Relaxed structures: Na3Bi

One point defect at a time was put into Na3Bi: Na vacancy; Bi vacancy; Bi interstitial. The perfect cell has 24 atoms. Its lattice was held, and the atoms relaxed.

A neutral Na vacancy in Na3Bi (P63/mmc), 24-atom cell, spin-polarized, relaxed in r2SCAN:
23
Lattice="6.9692 0 5.6012 -3.4846 6.0355 5.6012 -3.4846 -6.0355 5.6012" pbc="T T T"
Na 0.102 -2.151 4.213
Na -1.812 1.164 4.189
Bi 0.061 -3.968 6.931
Na 1.991 -1.009 6.942
Na 0.155 2.237 6.855
Na 5.132 -1.155 7.018
Na -1.919 -1.014 6.985
Bi -3.401 2.06 7.001
Na -3.363 -3.807 7.061
Bi 3.564 2.036 7.072
Na -1.47 5.051 7.148
Na 0.955 -5.198 9.823
Na -0.539 -2.61 9.781
Bi 3.595 -1.948 9.802
Bi -3.61 -1.807 9.802
Na -1.862 1.125 9.773
Na 1.992 1.06 9.826
Na -5.056 1.195 9.778
Bi 0.115 3.813 9.802
Na 3.528 3.86 9.831
Na 1.882 -1.177 12.511
Na -1.853 -1.07 12.603
Na -0.078 2.219 12.694

A neutral Na vacancy in Na3Bi (P63/mmc), 24-atom cell, spin-polarized, relaxed in PBEsol (doubtful):
23
Lattice="6.9205 0 5.5993 -3.4603 5.9934 5.5993 -3.4603 -5.9934 5.5993" pbc="T T T"
Na 0.088 -2.12 4.194
Na -1.791 1.136 4.205
Na 0.153 2.198 6.846
Bi 0.064 -3.926 6.915
Na 1.947 -0.995 6.909
Na 5.096 -1.121 7.02
Na -1.883 -1.02 6.978
Bi -3.384 2.042 6.999
Na -3.349 -3.81 7.09
Bi 3.553 2.018 7.083
Na -1.48 5.027 7.152
Na 1.036 -5.13 9.817
Na -0.464 -2.531 9.781
Bi 3.506 -1.971 9.799
Bi -3.587 -1.806 9.808
Na 1.941 1.025 9.812
Na -1.841 1.094 9.759
Na -5.062 1.168 9.786
Bi 0.103 3.79 9.79
Na 3.487 3.852 9.839
Na 1.859 -1.129 12.531
Na -1.82 -1.051 12.599
Na -0.048 2.175 12.666

A neutral Bi vacancy in Na3Bi (P63/mmc), 24-atom cell, relaxed in r2SCAN:
{"group": "R32", "cell": {"a": 12.071, "c": 16.804}, "sites": [["Bi", "6c", 0, 0, 0.1648], ["Bi", "9d", 0, 0.6575, 0], ["Na", "9d", 0, 0.1527, 0], ["Na", "9e", 0, 0.5111, 0.5], ["Na", "18f", 0.0007, 0.1601, 0.6753], ["Na", "18f", 0.0148, 0.522, 0.8305]]}

A neutral Bi vacancy in Na3Bi (P63/mmc), 24-atom cell, relaxed in PBEsol:
{"group": "R32", "cell": {"a": 11.987, "c": 16.798}, "sites": [["Bi", "6c", 0, 0, 0.1653], ["Bi", "9d", 0, 0.6589, 0], ["Na", "9d", 0, 0.154, 0], ["Na", "9e", 0, 0.5101, 0.5], ["Na", "18f", 0.001, 0.1605, 0.6737], ["Na", "18f", 0.0124, 0.5192, 0.8311]]}

A neutral Bi interstitial in Na3Bi (P63/mmc), 24-atom cell, relaxed in r2SCAN (doubtful: the cell, or its vacuum, may be too small for this result):
{"group": "P-1", "cell": {"a": 8.941, "b": 8.941, "c": 8.941, "alpha": 84.91, "beta": 84.91, "gamma": 84.91}, "sites": [["Bi", "1b", 0, 0, 0.5], ["Bi", "2i", 0.1357, 0.461, 0.7355], ["Bi", "2i", 0.3598, 0.748, 0.0942], ["Bi", "2i", 0.3869, 0.9143, 0.6144], ["Na", "2i", 0.0131, 0.8331, 0.2002], ["Na", "2i", 0.1112, 0.3268, 0.436], ["Na", "2i", 0.1207, 0.7884, 0.8271], ["Na", "2i", 0.1765, 0.4739, 0.071], ["Na", "2i", 0.2288, 0.6734, 0.4435], ["Na", "2i", 0.301, 0.0252, 0.2827], ["Na", "2i", 0.3449, 0.0818, 0.9207], ["Na", "2i", 0.4217, 0.2714, 0.6265], ["Na", "2i", 0.4562, 0.5796, 0.8041]]}

A neutral Bi interstitial in Na3Bi (P63/mmc), 24-atom cell, relaxed in PBEsol (doubtful: the cell, or its vacuum, may be too small for this result):
{"group": "P-1", "cell": {"a": 8.902, "b": 8.902, "c": 8.902, "alpha": 84.64, "beta": 84.64, "gamma": 84.64}, "sites": [["Bi", "1b", 0, 0, 0.5], ["Bi", "2i", 0.1314, 0.4575, 0.7375], ["Bi", "2i", 0.3661, 0.7485, 0.088], ["Bi", "2i", 0.3752, 0.9201, 0.611], ["Na", "2i", 0.0171, 0.839, 0.1976], ["Na", "2i", 0.1138, 0.7845, 0.8314], ["Na", "2i", 0.114, 0.3243, 0.4358], ["Na", "2i", 0.185, 0.4692, 0.0709], ["Na", "2i", 0.2265, 0.6709, 0.4398], ["Na", "2i", 0.3097, 0.0309, 0.2744], ["Na", "2i", 0.3369, 0.087, 0.9164], ["Na", "2i", 0.4243, 0.2758, 0.6199], ["Na", "2i", 0.4549, 0.5816, 0.7957]]}
